Magnetic moments of TbCo12B6 (R-3m)

The starting structure is Materials Project mp-1188842.

Method
VASP relaxed the atoms and the lattice in PBE, with PBE PAW potentials (B, Co, Tb_3), a 520 eV cutoff, Gaussian smearing of 0.1 eV and 5×5×5 k-points along the computed cell's own vectors. The spins are collinear and spin–orbit coupling is left out, so no moment has an orbital part. An atom's moment is the part within a sphere round it, so the atoms' moments needn't add up to the cell's. In a test, such moments on V to Ni lay typically 0.2 to 0.4 μB from measured ordered moments. In a test, a search of spin orders like the one below ended with antiparallel spins for three in four known antiferromagnets, and with parallel ones for seven in eight ferromagnets.

Computing times, on virtual CPUs of a shared Intel Xeon server
Method | k-points | Work | Runs | Total CPU time
PBE (VASP) | 5×5×5 | 1 cell of 19 atoms, relaxed | 4 | 81 min
A total includes any relaxation, mostly from another method's geometry, and further runs for band edges, spin states, other properties or references, whose cells and meshes can differ.

The 4f electrons of Tb are frozen in the core, as in Tb³⁺, so no computed moment includes theirs. By Hund's rules the free ion has 9 μB, from spin and orbit together, and a crystal's field can lower that. The PBE formation energy is against the pure elements, each relaxed by the same method, and has no fitted corrections. In a test on known compounds, such values lay typically 0.05 eV per atom from measured enthalpies, and over 0.18 in one case of ten. It doesn't show whether the crystal is stable against other compounds.

Structure
The crystal is trigonal (R-3m). Its 19-atom cell in JSON:
{"lattice_angstrom": [[4.6914, 2.7086, 2.4668], [-4.6914, 2.7086, 2.4668], [0.0, -5.4172, 2.4668]], "species": ["B", "B", "B", "B", "B", "B", "Co", "Co", "Co", "Co", "Co", "Co", "Co", "Co", "Co", "Co", "Co", "Co", "Tb"], "fractional": [[0.3229, 0.7676, 0.7676], [0.7676, 0.3229, 0.7676], [0.7676, 0.7676, 0.3229], [0.6771, 0.2324, 0.2324], [0.2324, 0.6771, 0.2324], [0.2324, 0.2324, 0.6771], [0.8675, 0.5, 0.1325], [0.1325, 0.8675, 0.5], [0.5, 0.1325, 0.8675], [0.8675, 0.1325, 0.5], [0.5, 0.8675, 0.1325], [0.1325, 0.5, 0.8675], [0.8134, 0.5437, 0.5437], [0.5437, 0.8134, 0.5437], [0.5437, 0.5437, 0.8134], [0.1866, 0.4563, 0.4563], [0.4563, 0.1866, 0.4563], [0.4563, 0.4563, 0.1866], [0.0, 0.0, 0.0]]}

Spin moments in μB, without the 4f electrons of Tb, in the same order of atoms:
PBE: −0.04 −0.04 −0.04 −0.04 −0.04 −0.04 0.35 0.35 0.35 0.35 0.35 0.35 0.90 0.90 0.90 0.90 0.90 0.90 −0.10

Results
Net spin moment of the 19-atom cell, without the 4f electrons of Tb: PBE gives 7.01 μB
Formation energy: PBE gives −0.352 eV/atom
Volume: PBE gives 9.90 Å³ per atom

In PBE the state given has parallel spins, and no gap or one of under 0.1 eV. Its spins started with sizes of 2.5 μB on Co. The crystal was first relaxed from a start with parallel spins, and two other patterns of signs were then tried at that geometry. The first state is the one given. The nearest other had no atom with a moment of 0.1 μB or more, with a net moment of 0.00 μB for this cell, and lay 29 meV per atom of Co above it. An order that wasn't tried may lie lower. The relaxation kept the symmetry of the atoms and their starting spins. Any distortions of under 0.02 Å were then averaged out.